Relaxed structures: WMo2S6

Sheets with different numbers of layers were taken from layered WMo2S6, stacked as in the bulk. Each sheet stands free in vacuum, and its atoms and in-plane lattice relaxed.

A sheet of WMo2S6 (Cm), 2 layers, relaxed in PBE+D3(BJ) (VASP):
18
Lattice="3.1543 0 0 -1.5772 8.1959 0 0 0 22.1366" pbc="T T F"
S 1.577 0.914 6.482
S 0 3.639 6.479
S 1.577 6.374 6.479
Mo 0 0.007 8.05
Mo 1.577 2.73 8.051
W 0 5.457 8.05
S 1.577 0.913 9.615
S 0 3.64 9.618
S 1.577 6.373 9.617
S 0 1.825 12.523
S 1.577 4.553 12.519
S 0 7.287 12.521
Mo 1.577 0.92 14.089
Mo 0 3.643 14.088
W 1.577 6.37 14.089
S 0 1.827 15.656
S 1.577 4.552 15.659
S 0 7.286 15.659
